Relaxed structures: AgIn2

Hydrostatic pressure was applied to AgIn2. The atoms and the lattice relaxed at each pressure.

AgIn2 (I4/mcm), relaxed in revPBE (Quantum ESPRESSO):
{"group": "I4/mcm", "cell": {"a": 7.016, "c": 5.868}, "sites": [["Ag", "4a", 0, 0, 0.25], ["In", "8h", 0.1551, 0.3449, 0.5]]}

AgIn2 (I4/mcm), relaxed in PBE (SIESTA):
{"group": "I4/mcm", "cell": {"a": 6.984, "c": 5.848}, "sites": [["Ag", "4a", 0, 0, 0.25], ["In", "8h", 0.1549, 0.3451, 0.5]]}

AgIn2 (I4/mcm), at 1 GPa, relaxed in PBEsol (our DFT code):
{"group": "I4/mcm", "cell": {"a": 6.762, "c": 5.634}, "sites": [["Ag", "4a", 0, 0, 0.25], ["In", "8h", 0.155, 0.3449, 0.5]]}

AgIn2 (I4/mcm), at 1 GPa, relaxed in PBE (SIESTA):
{"group": "I4/mcm", "cell": {"a": 6.945, "c": 5.801}, "sites": [["Ag", "4a", 0, 0, 0.25], ["In", "8h", 0.1546, 0.3454, 0.5]]}

AgIn2 (I4/mcm), at 2 GPa, relaxed in PBEsol (our DFT code):
{"group": "I4/mcm", "cell": {"a": 6.734, "c": 5.606}, "sites": [["Ag", "4a", 0, 0, 0.25], ["In", "8h", 0.1549, 0.3451, 0.5]]}

AgIn2 (I4/mcm), at 2 GPa, relaxed in PBE (SIESTA):
{"group": "I4/mcm", "cell": {"a": 6.909, "c": 5.76}, "sites": [["Ag", "4a", 0, 0, 0.25], ["In", "8h", 0.1543, 0.3457, 0.5]]}

AgIn2 (I4/mcm), at 4 GPa, relaxed in PBEsol (our DFT code):
{"group": "I4/mcm", "cell": {"a": 6.684, "c": 5.554}, "sites": [["Ag", "4a", 0, 0, 0.25], ["In", "8h", 0.1547, 0.3453, 0.5]]}

AgIn2 (I4/mcm), at 4 GPa, relaxed in revPBE (Quantum ESPRESSO):
{"group": "I4/mcm", "cell": {"a": 6.857, "c": 5.716}, "sites": [["Ag", "4a", 0, 0, 0.25], ["In", "8h", 0.1544, 0.3456, 0.5]]}

AgIn2 (I4/mcm), at 4 GPa, relaxed in r2SCAN (our DFT code):
{"group": "I4/mcm", "cell": {"a": 6.736, "c": 5.613}, "sites": [["Ag", "4a", 0, 0, 0.25], ["In", "8h", 0.1546, 0.3454, 0.5]]}

AgIn2 (I4/mcm), at 4 GPa, relaxed in PBE (SIESTA):
{"group": "I4/mcm", "cell": {"a": 6.847, "c": 5.691}, "sites": [["Ag", "4a", 0, 0, 0.25], ["In", "8h", 0.154, 0.346, 0.5]]}
